Orthorhombic YW2Fe10 from first principles

The starting structure is Materials Project mp-1216263.

VASP relaxed the atoms and the lattice in PBE, with PBE PAW potentials (Fe_pv, Y_sv, W_sv), a 520 eV cutoff, Gaussian smearing of 0.1 eV and 6×6×6 k-points along the computed cell's own vectors. The spins are collinear and spin–orbit coupling is left out, so no moment has an orbital part. An atom's moment is the part within a sphere round it, so the atoms' moments needn't add up to the cell's. In a test, such moments on V to Ni lay typically 0.2 to 0.4 μB from measured ordered moments.

Computing times, on virtual CPUs of a shared Intel Xeon server
Method | k-points | Work | Runs | Total CPU time
PBE (VASP) | 6×6×6 | 1 cell of 13 atoms, relaxed | 6 | 38 h
A total includes any relaxation, mostly from another method's geometry, and further runs for band edges, spin states, other properties or references, whose cells and meshes can differ.

The PBE formation energy is against the pure elements, each relaxed by the same method, and has no fitted corrections. In a test on known compounds, such values lay typically 0.05 eV per atom from measured enthalpies, and over 0.18 in one case of ten. It doesn't show whether the crystal is stable against other compounds.

The crystal is orthorhombic (Immm). Its 13-atom cell in extended XYZ format, in Å:
13
Lattice="-2.3511 4.3111 4.2677 2.3511 -4.3111 4.2677 2.3511 4.3111 -4.2677" pbc="T T T"
Fe 0 4.311 2.368
Fe 2.351 0 1.9
Fe 2.351 1.951 0
Fe 0 2.36 4.268
Fe -1.176 2.156 2.134
Fe 1.176 2.156 2.134
Fe 1.176 2.156 -2.134
Fe 1.176 -2.156 2.134
Fe 0 0 3.063
Fe 0 0 5.472
Y 0 0 0
W 0 5.565 0
W 0 3.058 0

Spin moments in μB, in the same order of atoms:
PBE: 2.11 2.11 1.89 1.89 1.71 1.71 1.71 1.71 2.48 2.48 −0.26 −0.37 −0.37

Property | Method and value
Net spin moment of the 13-atom cell | PBE gives 18.27 μB
Formation energy | PBE gives −0.005 eV/atom
Volume | PBE gives 13.31 Å³ per atom

In PBE the state given has antiparallel spins that don't cancel, and no gap or one of under 0.1 eV. Its spins started with sizes of 3 μB on Fe. The crystal was first relaxed from a start with parallel spins, and one other pattern of signs was then tried at that geometry. That ended with much the same moments as the first. An order that wasn't tried may lie lower. The relaxation kept the symmetry of the atoms and their starting spins. Any distortions of under 0.02 Å were then averaged out.